Crystal record: Ca3LaGe2 (Pmc21)

The starting structure is a calculated one from the Alexandria database (agm005602931).

How was it computed?
r2SCAN: meta-GGA DFT (our DFT code), gave the structure
HSE06: hybrid DFT (our DFT code), at the r2SCAN geometry
PBEsol: plane-wave DFT (our DFT code), relaxed for itself
PET-MAD-S 1.6: machine-learned potential, relaxed for itself

Computing times, on virtual CPUs of a shared AMD EPYC server
Method | k-points | One run
r2SCAN (our DFT code) | 7×4×5 | 2.7 min on 1 CPU
r2SCAN (VASP) | 7×4×5 | not given
PBEsol (our DFT code) | 7×4×5 | 98 s on 1 CPU
r2SCAN+D3(BJ)-ATM (our DFT code) | 7×4×5 | 1.9 min on 1 CPU
HSE06 (our DFT code) | 7×4×5 | 80 s on 8 CPUs
HISS (our DFT code) | 7×4×5 | 1.8 min on 8 CPUs
PET-MAD-S 1.6 | n/a | under 1 s on 1 CPU
One run is the wall time to compute the 12-atom cell from scratch, at fixed geometry with those k-points, plus any analysis of its bands, orbitals and charges, which differs between methods.

HSE06 tends to make a metal's bands too wide and its moments too large, so a GGA is often nearer to measurement. The density of states is a broadened average over interpolated bands, and can be 20% or more from the value at the Fermi level itself.

Where are the atoms?
data_Ca3LaGe2
_symmetry_space_group_name_H-M 'Pmc21'
_symmetry_Int_Tables_number 26
_cell_length_a 4.812
_cell_length_b 9.185
_cell_length_c 7.732
_cell_angle_alpha 90
_cell_angle_beta 90
_cell_angle_gamma 90
loop_
_atom_site_label
_atom_site_fract_x
_atom_site_fract_y
_atom_site_fract_z
Ca1 0 0.0824 0.9979
Ca2 0 0.6829 0.1263
Ca3 0.5 0.1692 0.3269
Ge1 0 0.3617 0.2306
Ge2 0.5 0.1482 0.7288
La1 0.5 0.5652 0.4517

What does the calculation predict?
Property | r2SCAN | HSE06 | PBEsol | PET-MAD-S 1.6
Formation energy (eV/atom) | −0.686 | n/a | −0.614 | −0.726
Volume per atom (Å³) | 28.48 | n/a | 27.51 | 28.27
Bulk modulus (GPa) | n/a | n/a | 41 | 43
Density of states within 0.4 eV of E_F (states/eV per atom) | 0.70 | 0.57 | 0.74 | n/a
Shear modulus (GPa) | n/a | n/a | 21 | 21
Debye temperature from elasticity (K) | n/a | n/a | 248 | 249
Highest phonon at Γ (cm⁻¹) | n/a | n/a | 217 | 217

It has no band gap in r2SCAN, and the states at the Fermi level are mainly La d and Ca d. It has none in HSE06 or HISS either.

What is known of its stability?
At 0 K, PBEsol finds no imaginary vibration at the zone centre.